Relaxed structures: Ti2NbIn

In Ti2NbIn, one Ti atom in 16 was replaced by Mn or Zr. All runs used one cell of 32 atoms, in which the atoms and the lattice relaxed.

Mn substituting for Ti in Ti2NbIn (Fm-3m), 1 in 16, spin-polarized, relaxed in r2SCAN (doubtful: the cells may be in different spin or electronic states, so their differences needn't come from the stated change):
{"group": "F-43m", "cell": {"a": 13.214}, "sites": [["In", "16e", 0.1244, 0.1244, 0.8756], ["In", "16e", 0.1254, 0.1254, 0.3746], ["Mn", "4a", 0, 0, 0], ["Nb", "16e", 0.1232, 0.1232, 0.1232], ["Nb", "16e", 0.1252, 0.1252, 0.6252], ["Ti", "4b", 0, 0, 0.5], ["Ti", "4c", 0.25, 0.25, 0.25], ["Ti", "4d", 0.25, 0.25, 0.75], ["Ti", "24f", 0, 0, 0.2509], ["Ti", "24g", 0.0014, 0.25, 0.25]]}

Mn substituting for Ti in Ti2NbIn (Fm-3m), 1 in 16, spin-polarized, relaxed in PBEsol:
{"group": "F-43m", "cell": {"a": 13.03}, "sites": [["In", "16e", 0.123, 0.123, 0.877], ["In", "16e", 0.1259, 0.1259, 0.3741], ["Mn", "4a", 0, 0, 0], ["Nb", "16e", 0.1217, 0.1217, 0.1217], ["Nb", "16e", 0.1253, 0.1253, 0.6253], ["Ti", "4b", 0, 0, 0.5], ["Ti", "4c", 0.25, 0.25, 0.25], ["Ti", "4d", 0.25, 0.25, 0.75], ["Ti", "24f", 0, 0, 0.2514], ["Ti", "24g", 0.0001, 0.25, 0.75]]}

Mn substituting for Ti in Ti2NbIn (Fm-3m), 1 in 16, spin-polarized, relaxed in r2SCAN+rVV10 (doubtful: the cells may be in different spin or electronic states, so their differences needn't come from the stated change):
{"group": "F-43m", "cell": {"a": 13.166}, "sites": [["In", "16e", 0.1243, 0.1243, 0.8757], ["In", "16e", 0.1254, 0.1254, 0.3746], ["Mn", "4a", 0, 0, 0], ["Nb", "16e", 0.1231, 0.1231, 0.1231], ["Nb", "16e", 0.1252, 0.1252, 0.6252], ["Ti", "4b", 0, 0, 0.5], ["Ti", "4c", 0.25, 0.25, 0.25], ["Ti", "4d", 0.25, 0.25, 0.75], ["Ti", "24f", 0, 0, 0.251], ["Ti", "24g", 0.0013, 0.25, 0.25]]}

Zr substituting for Ti in Ti2NbIn (Fm-3m), 1 in 16, relaxed in r2SCAN:
{"group": "F-43m", "cell": {"a": 13.241}, "sites": [["In", "16e", 0.1245, 0.1245, 0.3755], ["In", "16e", 0.1277, 0.1277, 0.8723], ["Nb", "16e", 0.1248, 0.1248, 0.6248], ["Nb", "16e", 0.1271, 0.1271, 0.1271], ["Ti", "4b", 0, 0, 0.5], ["Ti", "4c", 0.25, 0.25, 0.25], ["Ti", "4d", 0.25, 0.25, 0.75], ["Ti", "24f", 0, 0, 0.2498], ["Ti", "24g", 0.0006, 0.25, 0.25], ["Zr", "4a", 0, 0, 0]]}

Zr substituting for Ti in Ti2NbIn (Fm-3m), 1 in 16, relaxed in PBEsol:
{"group": "F-43m", "cell": {"a": 13.117}, "sites": [["In", "16e", 0.1245, 0.1245, 0.3755], ["In", "16e", 0.1278, 0.1278, 0.8722], ["Nb", "16e", 0.1247, 0.1247, 0.6247], ["Nb", "16e", 0.1271, 0.1271, 0.1271], ["Ti", "4b", 0, 0, 0.5], ["Ti", "4c", 0.25, 0.25, 0.25], ["Ti", "4d", 0.25, 0.25, 0.75], ["Ti", "24f", 0, 0, 0.2496], ["Ti", "24g", 0.0007, 0.25, 0.25], ["Zr", "4a", 0, 0, 0]]}

Zr substituting for Ti in Ti2NbIn (Fm-3m), 1 in 16, relaxed in r2SCAN+rVV10:
{"group": "F-43m", "cell": {"a": 13.199}, "sites": [["In", "16e", 0.1245, 0.1245, 0.3755], ["In", "16e", 0.1277, 0.1277, 0.8723], ["Nb", "16e", 0.1248, 0.1248, 0.6248], ["Nb", "16e", 0.1271, 0.1271, 0.1271], ["Ti", "4b", 0, 0, 0.5], ["Ti", "4c", 0.25, 0.25, 0.25], ["Ti", "4d", 0.25, 0.25, 0.75], ["Ti", "24f", 0, 0, 0.2498], ["Ti", "24g", 0.0006, 0.25, 0.25], ["Zr", "4a", 0, 0, 0]]}

Zr substituting for Ti in Ti2NbIn (Fm-3m), 1 in 16, relaxed in HSE06:
{"group": "F-43m", "cell": {"a": 13.203}, "sites": [["In", "16e", 0.1246, 0.1246, 0.3754], ["In", "16e", 0.1277, 0.1277, 0.8723], ["Nb", "16e", 0.1248, 0.1248, 0.6248], ["Nb", "16e", 0.1271, 0.1271, 0.1271], ["Ti", "4b", 0, 0, 0.5], ["Ti", "4c", 0.25, 0.25, 0.25], ["Ti", "4d", 0.25, 0.25, 0.75], ["Ti", "24f", 0, 0, 0.2499], ["Ti", "24g", 0.0005, 0.25, 0.25], ["Zr", "4a", 0, 0, 0]]}

Zr substituting for Ti in Ti2NbIn (Fm-3m), 1 in 16, relaxed in HSE12s:
{"group": "F-43m", "cell": {"a": 13.202}, "sites": [["In", "16e", 0.1246, 0.1246, 0.3754], ["In", "16e", 0.1277, 0.1277, 0.8723], ["Nb", "16e", 0.1248, 0.1248, 0.6248], ["Nb", "16e", 0.1271, 0.1271, 0.1271], ["Ti", "4b", 0, 0, 0.5], ["Ti", "4c", 0.25, 0.25, 0.25], ["Ti", "4d", 0.25, 0.25, 0.75], ["Ti", "24f", 0, 0, 0.25], ["Ti", "24g", 0.0005, 0.25, 0.25], ["Zr", "4a", 0, 0, 0]]}
